Relaxed structures: TaSbCl

Hydrostatic pressure was applied to TaSbCl. The atoms and the lattice relaxed at each pressure.

TaSbCl (P3m1), unstable to distortion according to a learned potential, relaxed in PBE+D3(BJ) (VASP):
{"group": "P3m1", "cell": {"a": 3.149, "c": 7.494}, "sites": [["Cl", "1c", "2/3", "1/3", 0.7401], ["Sb", "1b", "1/3", "2/3", 0.2859], ["Ta", "1a", 0, 0, 0.974]]}

TaSbCl (P3m1), at 2 GPa, relaxed in PBE+D3(BJ) (VASP):
{"group": "P3m1", "cell": {"a": 3.128, "c": 7.323}, "sites": [["Cl", "1c", "2/3", "1/3", 0.7342], ["Sb", "1b", "1/3", "2/3", 0.2923], ["Ta", "1a", 0, 0, 0.9735]]}

TaSbCl (P3m1), at 4 GPa, relaxed in PBE+D3(BJ) (VASP):
{"group": "P3m1", "cell": {"a": 3.109, "c": 7.208}, "sites": [["Cl", "1c", "2/3", "1/3", 0.7302], ["Sb", "1b", "1/3", "2/3", 0.2967], ["Ta", "1a", 0, 0, 0.9732]]}

TaSbCl (P3m1), at 6 GPa, relaxed in PBE+D3(BJ) (VASP):
{"group": "P3m1", "cell": {"a": 3.092, "c": 7.12}, "sites": [["Cl", "1c", "2/3", "1/3", 0.7271], ["Sb", "1b", "1/3", "2/3", 0.2999], ["Ta", "1a", 0, 0, 0.9729]]}

TaSbCl (P3m1), at 8 GPa, relaxed in PBE+D3(BJ) (VASP):
{"group": "P3m1", "cell": {"a": 3.077, "c": 7.049}, "sites": [["Cl", "1c", "2/3", "1/3", 0.7246], ["Sb", "1b", "1/3", "2/3", 0.3026], ["Ta", "1a", 0, 0, 0.9728]]}
